BaSrCu2S2F2 (P4mm)

The starting structure is a calculated one from the Open Quantum Materials Database.

Method
We optimised the atoms and lattice with plane-wave r2SCAN in our DFT code, keeping the symmetry. We then ran the hybrid HSE06 (Quantum ESPRESSO) on the result. For comparison we relaxed it with PBEsol (our DFT code).

Computing times, on virtual CPUs of a shared AMD EPYC server
Method | k-points | One run
r2SCAN (our DFT code) | 6×6×3 | 55 s on 1 CPU
PBEsol (our DFT code) | 6×6×3 | 34 s on 1 CPU
r2SCAN+D4 (our DFT code) | 6×6×3 | 24 s on 1 CPU
HSE06 (Quantum ESPRESSO) | 4×4×2 | not given
DD-r2SCANH (VASP) | 4×4×2 | not given
One run is the wall time to compute the 8-atom cell from scratch, at fixed geometry with those k-points, plus any analysis of its bands, orbitals and charges, which differs between methods. One run of DD-r2SCANH (VASP) leaves out the run for its permittivity.

The formation energy's elemental references include the S8 molecule.

Properties
Band gap (eV): r2SCAN gives 2.02, HSE06 gives 2.90, PBEsol gives 1.63
Formation energy (eV/atom): r2SCAN gives −2.300, PBEsol gives −2.113
Volume per atom (Å³): r2SCAN gives 17.86, PBEsol gives 17.23
Mean static permittivity: r2SCAN gives 13.0, PBEsol gives 13.5
Bulk modulus (GPa): PBEsol gives 73

In r2SCAN the gap is direct; the valence edge is mainly S p and Cu d.

Stability
At 0 K, r2SCAN finds no imaginary vibration at the zone centre.

Structure
data_BaSrCu2S2F2
_symmetry_space_group_name_H-M 'P4mm'
_symmetry_Int_Tables_number 99
_cell_length_a 4.012
_cell_length_b 4.012
_cell_length_c 8.878
_cell_angle_alpha 90
_cell_angle_beta 90
_cell_angle_gamma 90
loop_
_atom_site_label
_atom_site_fract_x
_atom_site_fract_y
_atom_site_fract_z
F1 0 0.5 0.1909
S1 0 0 0.5192
S2 0.5 0.5 0.8218
Cu1 0 0.5 0.6687
Sr1 0.5 0.5 0.3507
Ba1 0 0 0.0022